Cubic V6SnPb from first principles

This crystal was built from V3Sn (Pm-3n) by replacing 50% of the Sn by Al in an ordered pattern, then replacing Al by Pb.

Method
Structure relaxed by r2SCAN in our DFT code. Relaxed separately: the hybrid HSE06 (our DFT code), PBEsol (our DFT code) and the machine-learned potential SevenNet-0.

Computing times, on virtual CPUs of a shared Intel Xeon server
Method | k-points | One run
r2SCAN (our DFT code) | 8×8×8 | 68 s on 1 CPU
r2SCAN (VASP) | 8×8×8 | not given
PBEsol (our DFT code) | 8×8×8 | 30 s on 1 CPU
MS-PBEl (VASP) | 8×8×8 | not given
r2SCAN (our DFT code, second run) | 8×8×8 | 53 s on 1 CPU
HSE06 (our DFT code) | 7×7×7 | 66 s on 6 CPUs
HISS (our DFT code) | 7×7×7 | 57 s on 6 CPUs
SevenNet-0 | n/a | under 1 s on 1 CPU
One run is the wall time to compute the 8-atom cell from scratch, at fixed geometry with those k-points, plus any analysis of its bands, orbitals and charges, which differs between methods.

HSE06 tends to make a metal's bands too wide and its moments too large, so a GGA is often nearer to measurement. The density of states is a broadened average over interpolated bands, and can be 20% or more from the value at the Fermi level itself.

Structure
The crystal is cubic (Pm-3). Its primitive cell in POSCAR format:
V6SnPb
1.0
4.9629 0 0
0 4.9629 0
0 0 4.9629
V Pb Sn
6 1 1
Direct
0.2543 0 0.5
0.7457 0 0.5
0.5 0.7457 0
0.5 0.2543 0
0 0.5 0.7457
0 0.5 0.2543
0 0 0
0.5 0.5 0.5

Stability
At 0 K, PBEsol finds almost no stiffness against one strain, though HSE06 finds no imaginary vibration at the zone centre. In r2SCAN it is unstable against its elements.

Properties
Property | r2SCAN | HSE06 | PBEsol | SevenNet-0
Formation energy (eV/atom) | 0.030 | −0.005 | 0.040 | 0.110
Volume per atom (Å³) | 15.28 | 15.04 | 14.97 | 15.54
Bulk modulus (GPa) | 171 | 182 | n/a | 145
Density of states at E_F (states/eV per atom) | 1.39 | 0.74 | 1.60 | n/a
Shear modulus (GPa) | 23 | n/a | n/a | 42
Highest phonon at Γ (cm⁻¹) | n/a | 265 | 258 | 215

It has no band gap in r2SCAN, and the states at the Fermi level are mainly V d. It has none in HSE06 or HISS either.